Relaxed structures: IrCo2NiGa4

In IrCo2NiGa4, every Ni atom was replaced by Cu or Pd. Each began in the structure of IrCo2NiGa4, and the atoms and the lattice relaxed within its symmetry.

IrCo2NiGa4 (R-3m), spin-polarized, relaxed in PBEsol (our DFT code):
{"group": "R-3m", "cell": {"a": 4.108, "c": 20.131}, "sites": [["Co", "6c", 0, 0, 0.2499], ["Ga", "6c", 0, 0, 0.1215], ["Ga", "6c", 0, 0, 0.372], ["Ir", "3b", 0, 0, 0.5], ["Ni", "3a", 0, 0, 0]]}

IrCo2NiGa4 (R-3m), spin-polarized, relaxed in GAM (VASP):
{"group": "R-3m", "cell": {"a": 4.161, "c": 20.372}, "sites": [["Co", "6c", 0, 0, 0.2492], ["Ga", "6c", 0, 0, 0.1221], ["Ga", "6c", 0, 0, 0.3723], ["Ir", "3b", 0, 0, 0.5], ["Ni", "3a", 0, 0, 0]]}

IrCo2NiGa4 (R-3m), spin-polarized, relaxed in HSE06 (our DFT code) (doubtful):
{"group": "R-3m", "cell": {"a": 4.18, "c": 20.417}, "sites": [["Co", "6c", 0, 0, 0.2511], ["Ga", "6c", 0, 0, 0.1229], ["Ga", "6c", 0, 0, 0.3727], ["Ir", "3b", 0, 0, 0.5], ["Ni", "3a", 0, 0, 0]]}

IrCo2NiGa4 (R-3m), spin-polarized, relaxed in HSE12s (our DFT code) (doubtful):
{"group": "R-3m", "cell": {"a": 4.201, "c": 20.508}, "sites": [["Co", "6c", 0, 0, 0.251], ["Ga", "6c", 0, 0, 0.1231], ["Ga", "6c", 0, 0, 0.3729], ["Ir", "3b", 0, 0, 0.5], ["Ni", "3a", 0, 0, 0]]}

IrCo2CuGa4 (R-3m), relaxed in PBEsol (our DFT code):
{"group": "R-3m", "cell": {"a": 4.132, "c": 20.233}, "sites": [["Co", "6c", 0, 0, 0.249], ["Cu", "3a", 0, 0, 0], ["Ga", "6c", 0, 0, 0.123], ["Ga", "6c", 0, 0, 0.3727], ["Ir", "3b", 0, 0, 0.5]]}

IrCo2CuGa4 (R-3m), relaxed in HSE06 (our DFT code) (doubtful: a missing or small moment may come from starting with too little spin, or none):
{"group": "R-3m", "cell": {"a": 4.144, "c": 20.254}, "sites": [["Co", "6c", 0, 0, 0.2482], ["Cu", "3a", 0, 0, 0], ["Ga", "6c", 0, 0, 0.1237], ["Ga", "6c", 0, 0, 0.3732], ["Ir", "3b", 0, 0, 0.5]]}

IrCo2CuGa4 (R-3m), relaxed in HSE12s (our DFT code) (doubtful: a missing or small moment may come from starting with too little spin, or none):
{"group": "R-3m", "cell": {"a": 4.135, "c": 20.211}, "sites": [["Co", "6c", 0, 0, 0.2474], ["Cu", "3a", 0, 0, 0], ["Ga", "6c", 0, 0, 0.1238], ["Ga", "6c", 0, 0, 0.3733], ["Ir", "3b", 0, 0, 0.5]]}

IrCo2PdGa4 (R-3m), spin-polarized, relaxed in PBEsol (our DFT code):
{"group": "R-3m", "cell": {"a": 4.184, "c": 20.445}, "sites": [["Co", "6c", 0, 0, 0.2497], ["Ga", "6c", 0, 0, 0.1256], ["Ga", "6c", 0, 0, 0.3753], ["Ir", "3b", 0, 0, 0.5], ["Pd", "3a", 0, 0, 0]]}

IrCo2PdGa4 (R-3m), spin-polarized, relaxed in GAM (VASP):
{"group": "R-3m", "cell": {"a": 4.237, "c": 20.735}, "sites": [["Co", "6c", 0, 0, 0.2492], ["Ga", "6c", 0, 0, 0.1257], ["Ga", "6c", 0, 0, 0.3755], ["Ir", "3b", 0, 0, 0.5], ["Pd", "3a", 0, 0, 0]]}

IrCo2PdGa4 (R-3m), spin-polarized, relaxed in HSE06 (our DFT code) (doubtful):
{"group": "R-3m", "cell": {"a": 4.26, "c": 20.744}, "sites": [["Co", "6c", 0, 0, 0.2511], ["Ga", "6c", 0, 0, 0.127], ["Ga", "6c", 0, 0, 0.3758], ["Ir", "3b", 0, 0, 0.5], ["Pd", "3a", 0, 0, 0]]}

IrCo2PdGa4 (R-3m), spin-polarized, relaxed in HSE12s (our DFT code) (doubtful):
{"group": "R-3m", "cell": {"a": 4.278, "c": 20.85}, "sites": [["Co", "6c", 0, 0, 0.2516], ["Ga", "6c", 0, 0, 0.1273], ["Ga", "6c", 0, 0, 0.3763], ["Ir", "3b", 0, 0, 0.5], ["Pd", "3a", 0, 0, 0]]}
